Magnetic moments of Lu2Ni3B2C4 (Cmmm)

The starting structure is that of Lu2Ni3B6 (Cmmm), with the B on one of its sites replaced by C.

VASP relaxed the atoms and the lattice in PBE, with PBE PAW potentials (B, C, Ni_pv, Lu_3), a 520 eV cutoff, Gaussian smearing of 0.1 eV and 5×5×8 k-points along the computed cell's own vectors. The spins are collinear and spin–orbit coupling is left out, so no moment has an orbital part. An atom's moment is the part within a sphere round it, so the atoms' moments needn't add up to the cell's.

Computing times, on virtual CPUs of a shared Intel Xeon server
Method | k-points | Work | Runs | Total CPU time
PBE (VASP) | 5×5×8 | 1 cell of 11 atoms, relaxed | 7 | 4 h
A total includes any relaxation, mostly from another method's geometry, and further runs for band edges, spin states, other properties or references, whose cells and meshes can differ.

The PBE formation energy is against the pure elements, each relaxed by the same method, and has no fitted corrections. In a test on known compounds, such values lay typically 0.05 eV per atom from measured enthalpies, and over 0.18 in one case of ten. It doesn't show whether the crystal is stable against other compounds.

Property | Method and value
Net spin moment of the 11-atom cell | PBE gives 0.00 μB
Formation energy | PBE gives −0.203 eV/atom
Volume | PBE gives 9.49 Å³ per atom

In PBE the state given has no atom with a moment of 0.1 μB or more, and no gap or one of under 0.1 eV. Its spins started with sizes of 1.5 μB on Ni. The crystal was first relaxed from a start with parallel spins, and two other patterns of signs were then tried at that geometry. Both ended with much the same moments as the first. An order that wasn't tried may lie lower. The relaxation kept the symmetry of the atoms and their starting spins. Any distortions of under 0.02 Å were then averaged out.

The crystal is orthorhombic (Cmmm). Its 11-atom cell in POSCAR format:
Lu2Ni3B2C4
1.0
3.7005 -4.0094 0
3.7005 4.0094 0
0 0 3.5165
B C Ni Lu
2 4 3 2
Direct
0.6203 0.6203 0.5
0.3797 0.3797 0.5
0.6049 0.9232 0.5
0.3951 0.0768 0.5
0.9232 0.6049 0.5
0.0768 0.3951 0.5
0.7747 0.7747 0
0.2253 0.2253 0
0 0 0.5
0.2756 0.7244 0
0.7244 0.2756 0

Spin moments in μB, in the same order of atoms:
PBE: 0.00 0.00 0.00 0.00 0.00 0.00 0.00 0.00 0.00 0.00 0.00